Relaxed structures: CsYSnCl6

Films of CsYSnCl6 with (11-20) faces were cut to different thicknesses. Each has the bulk's composition, and bare surfaces. The in-plane lattice was held at the bulk's, and all atoms relaxed.

CsYSnCl6 (P312), relaxed in PBEsol:
{"group": "P312", "cell": {"a": 7.175, "c": 7.403}, "sites": [["Cl", "6l", 0.02, 0.3843, 0.295], ["Cs", "1a", 0, 0, 0], ["Sn", "1f", "2/3", "1/3", 0.5], ["Y", "1d", "1/3", "2/3", 0.5]]}

The (11-20) surface of CsYSnCl6 (P312), 3.6 Å film, relaxed in PBEsol:
9
Lattice="7.403 0 0 0 12.427 0 0 0 15.9007" pbc="T T F"
Cl 4.545 0.375 6.27
Cl 1.919 3.493 7.047
Cl 2.085 8.646 7.08
Y 3.701 2.018 7.95
Cs 0 6.134 7.95
Sn 3.701 10.313 7.95
Cl 5.318 8.646 8.82
Cl 5.484 3.493 8.854
Cl 2.858 0.375 9.63

The (11-20) surface of CsYSnCl6 (P312), 7.2 Å film, relaxed in PBEsol:
18
Lattice="7.403 0 0 0 12.427 0 0 0 19.4881" pbc="T T F"
Cl 1.678 3.355 6.67
Cl 1.869 8.579 7.828
Sn 3.574 10.357 7.774
Cl 1.644 12.26 7.781
Cl 5.104 0.8 7.976
Y 2.945 2.048 8.349
Cs 0.415 5.691 8.879
Cl 5.584 8.429 8.856
Cl 4.025 4.403 9.12
Cl 3.378 10.616 10.368
Cl 1.819 2.216 10.632
Cs 6.988 11.904 10.609
Y 4.458 8.262 11.14
Cl 2.299 7.013 11.512
Cl 5.534 2.365 11.661
Sn 3.829 4.143 11.714
Cl 5.759 6.046 11.707
Cl 5.725 9.569 12.818

The (11-20) surface of CsYSnCl6 (P312), 10.8 Å film, relaxed in PBEsol:
27
Lattice="7.403 0 0 0 12.427 0 0 0 23.0754" pbc="T T F"
Cl 2.383 3.502 6.388
Cl 1.654 8.671 7.066
Cl 1.721 12.405 7.607
Cs 0.19 5.803 7.942
Sn 3.386 10.242 7.9
Y 3.202 2.029 8.225
Cl 5.071 0.376 8.754
Cl 4.867 3.935 9.03
Cl 5.032 8.301 9.304
Cl 1.726 2.641 10.223
Cl 2.296 10.18 10.32
Cl 2.072 6.383 10.769
Sn 3.701 4.327 11.538
Y 3.701 8.3 11.538
Cs 0 12.415 11.538
Cl 5.331 6.383 12.306
Cl 5.107 10.18 12.755
Cl 5.677 2.641 12.853
Cl 2.371 8.301 13.771
Cl 2.536 3.935 14.046
Cl 2.332 0.376 14.322
Y 4.201 2.029 14.85
Cs 7.213 5.803 15.133
Sn 4.017 10.242 15.175
Cl 5.682 12.405 15.468
Cl 5.749 8.671 16.01
Cl 5.02 3.502 16.687

The (11-20) surface of CsYSnCl6 (P312), 14.3 Å film, relaxed in PBEsol:
36
Lattice="7.403 0 0 0 12.427 0 0 0 26.6627" pbc="T T F"
Cl 2.359 3.586 6.478
Cl 1.265 8.778 7.539
Cl 1.52 0.028 7.925
Sn 3.201 10.242 8.005
Cs 0.05 5.732 8.229
Cl 5.023 0.446 8.304
Y 3.081 2.081 8.303
Cl 4.911 8.163 9.104
Cl 4.758 3.804 9.418
Cl 1.512 2.789 10.232
Cl 2.632 10.373 10.57
Cl 2.055 6.516 10.827
Cs 7.104 0.02 11.053
Y 3.929 8.216 11.5
Sn 3.431 4.265 11.771
Cl 5.351 6.188 12.339
Cl 5.65 9.825 12.603
Cl 4.84 2.151 12.894
Cl 2.563 8.365 13.768
Cl 1.753 3.611 14.06
Cl 2.052 12.401 14.324
Sn 3.972 10.478 14.892
Y 3.474 2.002 15.163
Cs 0.299 6.234 15.609
Cl 5.348 0.303 15.836
Cl 4.771 4.16 16.092
Cl 5.891 9.002 16.431
Cl 2.645 10.018 17.245
Cl 2.492 1.95 17.559
Cl 2.38 6.659 18.359
Y 4.322 8.294 18.36
Cs 7.353 11.946 18.433
Sn 4.202 4.028 18.658
Cl 5.883 6.242 18.737
Cl 6.138 2.564 19.124
Cl 5.044 9.8 20.185
